Relaxed structures: U2Cu2As3O

The amount of La in U2Cu2As3O was varied, by putting it in place of one U atom (12-fold site) in cells of 32 and 16 atoms. In each cell the atoms and the lattice relaxed.

U2Cu2As3O (P4/nmm), spin-polarized, relaxed in PBEsol:
{"group": "P4/nmm", "origin": 2, "cell": {"a": 3.854, "c": 17.631}, "sites": [["As", "2a", 0.25, 0.75, 0], ["As", "2c", 0.25, 0.25, 0.1769], ["As", "2c", 0.25, 0.25, 0.6487], ["Cu", "4f", 0.25, 0.75, 0.2688], ["O", "2b", 0.25, 0.75, 0.5], ["U", "2c", 0.25, 0.25, 0.4289], ["U", "2c", 0.25, 0.25, 0.8736]]}

U2Cu2As3O (P4/nmm), spin-polarized, relaxed in r2SCAN:
{"group": "P4/nmm", "origin": 2, "cell": {"a": 3.919, "c": 18.208}, "sites": [["As", "2a", 0.25, 0.75, 0], ["As", "2c", 0.25, 0.25, 0.1851], ["As", "2c", 0.25, 0.25, 0.6474], ["Cu", "4f", 0.25, 0.75, 0.2721], ["O", "2b", 0.25, 0.75, 0.5], ["U", "2c", 0.25, 0.25, 0.4293], ["U", "2c", 0.25, 0.25, 0.873]]}

La substituting for U (12-fold site) in U2Cu2As3O (P4/nmm), 12.5% La, spin-polarized, relaxed in PBEsol:
{"group": "I4mm", "cell": {"a": 5.484, "c": 35.336}, "sites": [["As", "2a", 0, 0, 0.1603], ["As", "2a", 0, 0, 0.428], ["As", "2a", 0, 0, 0.6608], ["As", "2a", 0, 0, 0.9272], ["As", "4b", 0, 0.5, 0.0742], ["As", "4b", 0, 0.5, 0.3422], ["As", "8c", 0.2426, 0.2426, 0.2471], ["Cu", "8c", 0.2484, 0.2484, 0.3863], ["Cu", "8c", 0.2495, 0.2495, 0.6148], ["La", "2a", 0, 0, 0.8124], ["O", "8c", 0.2497, 0.2497, 0.0005], ["U", "2a", 0, 0, 0.0353], ["U", "2a", 0, 0, 0.3131], ["U", "2a", 0, 0, 0.5352], ["U", "4b", 0, 0.5, 0.185], ["U", "4b", 0, 0.5, 0.4649]]}

La substituting for U (12-fold site) in U2Cu2As3O (P4/nmm), 25% La, spin-polarized, relaxed in PBEsol:
16
Lattice="3.8796 0 0 0 3.8796 0 0 0 17.9243" pbc="T T T"
La 1.94 0 2.243
As 0 1.94 3.483
Cu 0 0 4.979
Cu 1.94 1.94 4.979
As 1.94 0 6.458
U 0 1.94 7.719
O 0 0 9.002
O 1.94 1.94 9.002
U 1.94 0 10.211
As 0 1.94 11.597
Cu 0 0 13.03
Cu 1.94 1.94 13.03
As 1.94 0 14.649
U 0 1.94 15.511
As 0 0 17.712
As 1.94 1.94 17.712
